Relaxed structures: LiTaO2

Films of LiTaO2 with (11-20) faces were cut to different thicknesses. Each has the bulk's composition, and bare surfaces. Indices refer to the conventional cell of the ordered crystal (P63/mmc). The in-plane lattice was held at the bulk's, and all atoms relaxed.

The (11-20) surface of LiTaO2 (P63/mmc), 4.3 Å film, relaxed in r2SCAN (VASP):
24
Lattice="10.4713 0 0 0 5.0133 0 0 0 15.8869" pbc="T T F"
O 1.203 1.024 6.499
O 4.033 1.024 6.499
Li 0 2.507 6.485
Li 5.236 2.507 6.485
O 6.438 3.989 6.499
O 9.269 3.989 6.499
Ta 7.853 0.241 6.58
Ta 2.618 4.772 6.58
Li 0 0 7.943
Li 5.236 0 7.943
O 6.584 1.42 7.943
O 9.123 1.42 7.943
Ta 2.618 2.022 7.943
Ta 7.853 2.992 7.943
O 1.348 3.594 7.943
O 3.887 3.594 7.943
Ta 7.853 0.241 9.307
Ta 2.618 4.772 9.307
O 1.203 1.024 9.388
O 4.033 1.024 9.388
Li 0 2.507 9.402
Li 5.236 2.507 9.402
O 6.438 3.989 9.388
O 9.269 3.989 9.388

The (11-20) surface of LiTaO2 (P63/mmc), 4.3 Å film, relaxed in PBEsol (VASP):
24
Lattice="10.4512 0 0 0 5.0002 0 0 0 15.8869" pbc="T T F"
O 1.208 1.022 6.502
O 4.018 1.022 6.502
Li 0 2.5 6.495
Li 5.226 2.5 6.495
O 6.433 3.978 6.502
O 9.243 3.978 6.502
Ta 7.838 0.255 6.593
Ta 2.613 4.745 6.593
Li 0 0 7.943
Li 5.226 0 7.943
O 6.564 1.417 7.943
O 9.113 1.417 7.943
Ta 2.613 2.009 7.943
Ta 7.838 2.991 7.943
O 1.338 3.583 7.943
O 3.887 3.583 7.943
Ta 7.838 0.255 9.293
Ta 2.613 4.745 9.293
O 1.208 1.022 9.385
O 4.018 1.022 9.385
Li 0 2.5 9.392
Li 5.226 2.5 9.392
O 6.433 3.978 9.385
O 9.243 3.978 9.385

The (11-20) surface of LiTaO2 (P63/mmc), 5.8 Å film, relaxed in r2SCAN (VASP):
32
Lattice="10.4713 0 0 0 5.0133 0 0 0 17.3303" pbc="T T F"
O 1.235 0.971 6.537
O 4.001 0.971 6.537
O 6.471 4.042 6.537
O 9.236 4.042 6.537
Ta 7.853 0.378 6.632
Li 0 2.507 6.616
Li 5.236 2.507 6.616
Ta 2.618 4.635 6.632
Li 0 0 7.766
Li 5.236 0 7.766
O 6.547 1.415 7.939
O 9.16 1.415 7.939
Ta 2.618 1.98 7.856
Ta 7.853 3.033 7.856
O 1.311 3.598 7.939
O 3.924 3.598 7.939
O 1.311 1.092 9.391
O 3.924 1.092 9.391
O 6.547 3.922 9.391
O 9.16 3.922 9.391
Ta 7.853 0.526 9.474
Ta 2.618 4.487 9.474
Li 0 2.507 9.564
Li 5.236 2.507 9.564
Li 0 0 10.714
Li 5.236 0 10.714
Ta 2.618 2.129 10.698
Ta 7.853 2.884 10.698
O 6.471 1.535 10.794
O 9.236 1.535 10.794
O 1.235 3.478 10.794
O 4.001 3.478 10.794

The (11-20) surface of LiTaO2 (P63/mmc), 5.8 Å film, relaxed in PBEsol (VASP):
32
Lattice="10.4512 0 0 0 5.0002 0 0 0 17.3303" pbc="T T F"
O 1.236 0.971 6.541
O 3.989 0.971 6.541
O 6.462 4.029 6.541
O 9.215 4.029 6.541
Ta 7.838 0.382 6.637
Li 0 2.5 6.587
Li 5.226 2.5 6.587
Ta 2.613 4.618 6.637
Li 0 0 7.788
Li 5.226 0 7.788
O 6.54 1.413 7.939
O 9.137 1.413 7.939
Ta 2.613 1.964 7.865
Ta 7.838 3.036 7.865
O 1.314 3.587 7.939
O 3.912 3.587 7.939
O 1.314 1.087 9.392
O 3.912 1.087 9.392
O 6.54 3.913 9.392
O 9.137 3.913 9.392
Ta 7.838 0.536 9.465
Li 0 2.5 9.542
Li 5.226 2.5 9.542
Ta 2.613 4.464 9.465
Li 0 0 10.743
Li 5.226 0 10.743
Ta 2.613 2.118 10.694
Ta 7.838 2.882 10.694
O 6.462 1.529 10.79
O 9.215 1.529 10.79
O 1.236 3.471 10.79
O 3.989 3.471 10.79

The (11-20) surface of LiTaO2 (P63/mmc), 7.2 Å film, relaxed in r2SCAN (VASP):
40
Lattice="10.4713 0 0 0 5.0133 0 0 0 18.7737" pbc="T T F"
O 1.231 0.926 6.529
O 4.005 0.926 6.529
O 6.466 4.087 6.529
O 9.241 4.087 6.529
Ta 7.853 0.41 6.602
Li 0 2.507 6.579
Li 5.236 2.507 6.579
Ta 2.618 4.603 6.602
Li 0 0 7.846
Li 5.236 0 7.846
O 6.537 1.483 7.939
O 9.17 1.483 7.939
Ta 2.618 1.923 7.878
Ta 7.853 3.09 7.878
O 1.301 3.53 7.939
O 3.935 3.53 7.939
Ta 7.853 0.636 9.387
O 1.322 1.069 9.387
O 3.914 1.069 9.387
Li 0 2.507 9.387
Li 5.236 2.507 9.387
O 6.558 3.944 9.387
O 9.149 3.944 9.387
Ta 2.618 4.378 9.387
O 6.537 1.483 10.835
O 9.17 1.483 10.835
O 1.301 3.53 10.835
O 3.935 3.53 10.835
Li 0 0 10.928
Li 5.236 0 10.928
Ta 2.618 1.923 10.896
Ta 7.853 3.09 10.896
Ta 7.853 0.41 12.172
O 1.231 0.926 12.245
O 4.005 0.926 12.245
Li 0 2.507 12.195
Li 5.236 2.507 12.195
O 6.466 4.087 12.245
O 9.241 4.087 12.245
Ta 2.618 4.603 12.172

The (11-20) surface of LiTaO2 (P63/mmc), 7.2 Å film, relaxed in PBEsol (VASP):
40
Lattice="10.4512 0 0 0 5.0002 0 0 0 18.7737" pbc="T T F"
O 1.235 0.928 6.535
O 3.99 0.928 6.535
O 6.461 4.072 6.535
O 9.216 4.072 6.535
Ta 7.838 0.417 6.609
Li 0 2.5 6.57
Li 5.226 2.5 6.57
Ta 2.613 4.583 6.609
Li 0 0 7.843
Li 5.226 0 7.843
O 6.528 1.474 7.94
O 9.149 1.474 7.94
Ta 2.613 1.914 7.886
Ta 7.838 3.086 7.886
O 1.303 3.526 7.94
O 3.923 3.526 7.94
Ta 7.838 0.626 9.387
O 1.322 1.07 9.387
O 3.904 1.07 9.387
Li 0 2.5 9.387
Li 5.226 2.5 9.387
O 6.547 3.93 9.387
O 9.129 3.93 9.387
Ta 2.613 4.374 9.387
O 6.528 1.474 10.834
O 9.149 1.474 10.834
O 1.303 3.526 10.834
O 3.923 3.526 10.834
Li 0 0 10.931
Li 5.226 0 10.931
Ta 2.613 1.914 10.887
Ta 7.838 3.086 10.887
Ta 7.838 0.417 12.164
O 1.235 0.928 12.238
O 3.99 0.928 12.238
Li 0 2.5 12.204
Li 5.226 2.5 12.204
O 6.461 4.072 12.238
O 9.216 4.072 12.238
Ta 2.613 4.583 12.164
